Relaxed structures: Ge4SSe3

One point defect at a time was put into Ge4SSe3: Ge-on-S antisite; Se-on-Ge antisite (site 3 of 4); Ge vacancy (site 4 of 4). The perfect cell has 32 atoms. Its lattice was held, and the atoms relaxed.

A neutral Ge-on-S antisite in Ge4SSe3 (Pm), 32-atom cell, relaxed in rVV10:
32
Lattice="-4.5076 7.7773 -0.0167 -4.5076 -7.7773 -0.0167 -4.4671 0 11.1145" pbc="T T T"
Ge -3.939 -1.954 1.373
Ge -8.423 -1.94 1.396
Ge -8.423 1.94 1.396
Ge -3.939 1.954 1.373
Se -6.684 -3.884 1.599
Se -2.197 0 1.578
Se -6.684 3.884 1.599
Se -6.691 0 1.692
Se -8.994 -1.931 3.971
Se -4.422 -1.947 3.975
Se -8.994 1.931 3.971
Se -4.422 1.947 3.975
Ge -1.755 0 4.141
Ge -6.208 -3.866 4.207
Ge -6.208 3.866 4.207
Ge -6.147 0 4.267
Ge -7.387 -2.085 6.711
Ge -7.387 2.085 6.711
Ge -7.354 -5.887 6.977
Ge -7.354 5.887 6.977
S -8.971 -3.963 7.161
S -4.451 0 7.235
S -8.971 3.963 7.161
Ge -8.804 0 7.374
Se -6.764 -1.915 9.338
Se -6.764 1.915 9.338
Se -11.322 -1.991 9.5
Se -11.322 1.991 9.5
Ge -9.505 -3.935 9.579
Ge -5.025 0 9.637
Ge -9.505 3.935 9.579
Ge -9.715 0 9.767

A neutral Se-on-Ge antisite (site 3 of 4) in Ge4SSe3 (Pm), 32-atom cell, relaxed in rVV10:
32
Lattice="-4.5076 7.7773 -0.0167 -4.5076 -7.7773 -0.0167 -4.4671 0 11.1145" pbc="T T T"
Se -7.103 0 1.264
Ge -4.183 -5.741 1.409
Ge -4.183 5.741 1.409
Ge -3.87 -1.967 1.489
Ge -3.87 1.967 1.489
Se -6.715 -3.799 1.621
Se -6.715 3.799 1.621
Se -2.139 0 1.718
Se -5.681 0 3.394
Se -8.973 -1.925 3.977
Se -8.973 1.925 3.977
Se -4.336 -2.133 4.104
Se -4.336 2.133 4.104
Ge -6.236 -3.944 4.207
Ge -6.236 3.944 4.207
Ge -10.704 0 4.262
Ge -7.407 -5.841 6.933
Ge -7.361 -1.951 6.938
Ge -7.361 1.951 6.938
Ge -7.407 5.841 6.933
S -8.984 -3.883 7.229
S -8.955 0 7.203
S -4.51 0 7.227
S -8.984 3.883 7.229
Se -11.257 -1.95 9.436
Se -11.257 1.95 9.436
Se -6.754 -1.945 9.499
Se -6.754 1.945 9.499
Ge -9.499 -3.883 9.635
Ge -9.503 0 9.617
Ge -4.99 0 9.63
Ge -9.499 3.883 9.635

A neutral Ge vacancy (site 4 of 4) in Ge4SSe3 (Pm), 32-atom cell, relaxed in rVV10:
31
Lattice="-4.5076 7.7773 -0.0167 -4.5076 -7.7773 -0.0167 -4.4671 0 11.1145" pbc="T T T"
Ge -8.38 -1.943 1.367
Ge -3.872 -1.946 1.384
Ge -8.4 1.944 1.424
Ge -3.886 1.944 1.373
Se -6.659 -3.901 1.656
Se -6.654 0 1.654
Se -2.152 0.012 1.672
Se -6.654 3.889 1.654
Se -8.922 -1.956 3.957
Se -4.415 -1.933 3.973
Se -8.871 1.944 4.003
Se -4.438 1.944 3.975
Ge -6.109 -3.897 4.274
Ge -10.616 0.008 4.258
Ge -6.172 0.002 4.267
Ge -6.172 3.886 4.267
Ge -7.396 -5.833 6.946
Ge -7.474 -1.938 6.935
Ge -7.474 5.827 6.935
S -9.119 -0.165 7.088
S -9.119 4.053 7.088
S -9.001 -3.943 7.208
S -4.493 0.054 7.225
Se -6.846 1.944 9.228
Ge -9.478 -0.056 9.385
Ge -9.478 3.944 9.385
Se -11.324 -1.981 9.526
Se -6.816 -1.908 9.542
Se -11.201 1.944 9.476
Ge -9.637 -3.986 9.597
Ge -5.129 0.097 9.613
